Trigonal La2PtS from first principles

La2PtS was derived from La2PtSe (R-3m) by replacing Se by S.

Method
Our DFT code relaxed the cell in r2SCAN, with our DFT code's soft PAW datasets, plane waves to 500 eV, Gaussian smearing of 0.1 eV. That geometry also served for r2SCAN+SOC (VASP). A copy was also relaxed with the hybrid HSE06 (our DFT code) and PBEsol (our DFT code).

Computing times, on virtual CPUs of a shared AMD EPYC server
Method | k-points | One run
r2SCAN (our DFT code) | 10×10×10 | 57 s on 1 CPU
r2SCAN (VASP) | 10×10×10 | not given
PBEsol (our DFT code) | 10×10×10 | 36 s on 1 CPU
r2SCAN+SOC (VASP) | 10×10×10 | not given
rMGGAC (VASP) | 10×10×10 | not given
HSE06 (our DFT code) | 8×8×8 | 29 s on 6 CPUs
One run is the wall time to compute the 4-atom cell from scratch, at fixed geometry with those k-points, plus any analysis of its bands, orbitals and charges, which differs between methods.

The formation energy's elemental references include the S8 molecule. The Fermi velocity is from interpolated bands, which at times puts it 10 to 20% too low. HSE06 tends to make a metal's bands too wide and its moments too large, so a GGA is often nearer to measurement. The density of states is a broadened average over interpolated bands, and can be 20% or more from the value at the Fermi level itself.

Structure
data_La2PtS
_symmetry_space_group_name_H-M 'R-3m'
_symmetry_Int_Tables_number 166
_cell_length_a 4.153
_cell_length_b 4.153
_cell_length_c 21.855
_cell_angle_alpha 90
_cell_angle_beta 90
_cell_angle_gamma 120
loop_
_atom_site_label
_atom_site_fract_x
_atom_site_fract_y
_atom_site_fract_z
S1 0 0 0.5
La1 0 0 0.2534
Pt1 0 0 0

Stability
At 0 K, r2SCAN finds no imaginary vibration at the zone centre.

Properties
Property | Method and value
Formation energy (eV/atom) | r2SCAN gives −1.786, HSE06 gives −1.730, PBEsol gives −1.554
Volume per atom (Å³) | r2SCAN gives 27.20, HSE06 gives 27.06, PBEsol gives 25.96
Bulk modulus (GPa) | HSE06 gives 71, PBEsol gives 75
Density of states at E_F (states/eV per atom) | r2SCAN gives 0.69, HSE06 gives 0.56, PBEsol gives 0.74, r2SCAN+SOC gives 0.60
Shear modulus (GPa) | PBEsol gives 27
Debye temperature from elasticity (K) | PBEsol gives 206
Highest phonon at Γ (cm⁻¹) | r2SCAN gives 211, HSE06 gives 212, PBEsol gives 220
Mean Fermi velocity (10⁵ m/s) | r2SCAN gives 2.6, HSE06 gives 2.8, PBEsol gives 2.7, r2SCAN+SOC gives 2.3

It has no band gap in r2SCAN. It has none in HSE06 either.